Relaxed structures: ScIn2GaO6

Biaxial strain was applied to ScIn2GaO6 in the (0001) plane. Positive strain is tensile. The atoms and the rest of the lattice relaxed, so that the only stress is the imposed one.

ScIn2GaO6 (R3), relaxed in LDA (CP2K):
{"group": "R3", "cell": {"a": 5.316, "c": 14.04}, "sites": [["Ga", "3a", 0, 0, 0.6458], ["In", "3a", 0, 0, 0.1414], ["In", "3a", 0, 0, 0.3572], ["O", "9b", 0.0023, 0.72, 0.7481], ["O", "9b", 0.0093, 0.3593, 0.9176], ["Sc", "3a", 0, 0, 0.8587]]}

ScIn2GaO6 (R3), -2% biaxial strain in the (0001) plane, relaxed in PBE (VASP):
{"group": "R3", "cell": {"a": 5.298, "c": 14.653}, "sites": [["Ga", "3a", 0, 0, 0.6477], ["In", "3a", 0, 0, 0.1433], ["In", "3a", 0, 0, 0.3544], ["O", "9b", 0.0021, 0.717, 0.748], ["O", "9b", 0.0082, 0.3581, 0.9179], ["Sc", "3a", 0, 0, 0.857]]}

ScIn2GaO6 (R3), -2% biaxial strain in the (0001) plane, relaxed in LDA (CP2K):
{"group": "R3", "cell": {"a": 5.21, "c": 14.339}, "sites": [["Ga", "3a", 0, 0, 0.3525], ["In", "3a", 0, 0, 0.6449], ["In", "3a", 0, 0, 0.8568], ["O", "9b", 0.0249, 0.3417, 0.4156], ["O", "9b", 0.0527, 0.669, 0.9188], ["Sc", "3a", 0, 0, 0.1426]]}

ScIn2GaO6 (R3), -1% biaxial strain in the (0001) plane, relaxed in PBE (VASP):
{"group": "R3", "cell": {"a": 5.353, "c": 14.514}, "sites": [["Ga", "3a", 0, 0, 0.6469], ["In", "3a", 0, 0, 0.1425], ["In", "3a", 0, 0, 0.3553], ["O", "9b", 0.0021, 0.7174, 0.7481], ["O", "9b", 0.0087, 0.3585, 0.9179], ["Sc", "3a", 0, 0, 0.8575]]}

ScIn2GaO6 (R3), -1% biaxial strain in the (0001) plane, relaxed in LDA (CP2K):
{"group": "R3", "cell": {"a": 5.263, "c": 14.186}, "sites": [["Ga", "3a", 0, 0, 0.3534], ["In", "3a", 0, 0, 0.6438], ["In", "3a", 0, 0, 0.8577], ["O", "9b", 0.0255, 0.3423, 0.4157], ["O", "9b", 0.0531, 0.669, 0.9187], ["Sc", "3a", 0, 0, 0.1419]]}

ScIn2GaO6 (R3), +1% biaxial strain in the (0001) plane, relaxed in PBE (VASP):
{"group": "R3", "cell": {"a": 5.461, "c": 14.25}, "sites": [["Ga", "3a", 0, 0, 0.6453], ["In", "3a", 0, 0, 0.1411], ["In", "3a", 0, 0, 0.3571], ["O", "9b", 0.0022, 0.7179, 0.7483], ["O", "9b", 0.0094, 0.3591, 0.9178], ["Sc", "3a", 0, 0, 0.8583]]}

ScIn2GaO6 (R3), +1% biaxial strain in the (0001) plane, relaxed in LDA (CP2K):
{"group": "R3", "cell": {"a": 5.37, "c": 13.895}, "sites": [["Ga", "3a", 0, 0, 0.355], ["In", "3a", 0, 0, 0.6418], ["In", "3a", 0, 0, 0.8594], ["O", "9b", 0.0263, 0.343, 0.4158], ["O", "9b", 0.0535, 0.669, 0.9185], ["Sc", "3a", 0, 0, 0.1408]]}

ScIn2GaO6 (R3), +2% biaxial strain in the (0001) plane, relaxed in PBE (VASP):
{"group": "R3", "cell": {"a": 5.515, "c": 14.126}, "sites": [["Ga", "3a", 0, 0, 0.3555], ["In", "3a", 0, 0, 0.6421], ["In", "3a", 0, 0, 0.8596], ["O", "9b", 0.026, 0.3429, 0.4156], ["O", "9b", 0.0513, 0.6689, 0.9182], ["Sc", "3a", 0, 0, 0.1414]]}

ScIn2GaO6 (R3), +2% biaxial strain in the (0001) plane, relaxed in LDA (CP2K):
{"group": "R3", "cell": {"a": 5.423, "c": 13.757}, "sites": [["Ga", "3a", 0, 0, 0.3558], ["In", "3a", 0, 0, 0.6409], ["In", "3a", 0, 0, 0.8601], ["O", "9b", 0.0266, 0.3432, 0.4159], ["O", "9b", 0.0537, 0.6691, 0.9184], ["Sc", "3a", 0, 0, 0.1404]]}

ScIn2GaO6 (R3), +2% biaxial strain in the (0001) plane, other dimensions held, relaxed in PBE (VASP):
{"group": "R3", "cell": {"a": 5.515, "c": 14.382}, "sites": [["Ga", "3a", 0, 0, 0.3549], ["In", "3a", 0, 0, 0.6434], ["In", "3a", 0, 0, 0.859], ["O", "9b", 0.0253, 0.3429, 0.4153], ["O", "9b", 0.0507, 0.6684, 0.9181], ["Sc", "3a", 0, 0, 0.1425]]}

ScIn2GaO6 (R3), +2% biaxial strain in the (0001) plane, other dimensions held, relaxed in LDA (CP2K):
{"group": "R3", "cell": {"a": 5.423, "c": 14.037}, "sites": [["Ga", "3a", 0, 0, 0.355], ["In", "3a", 0, 0, 0.6425], ["In", "3a", 0, 0, 0.8593], ["O", "9b", 0.0258, 0.3432, 0.4156], ["O", "9b", 0.053, 0.6686, 0.9183], ["Sc", "3a", 0, 0, 0.1416]]}
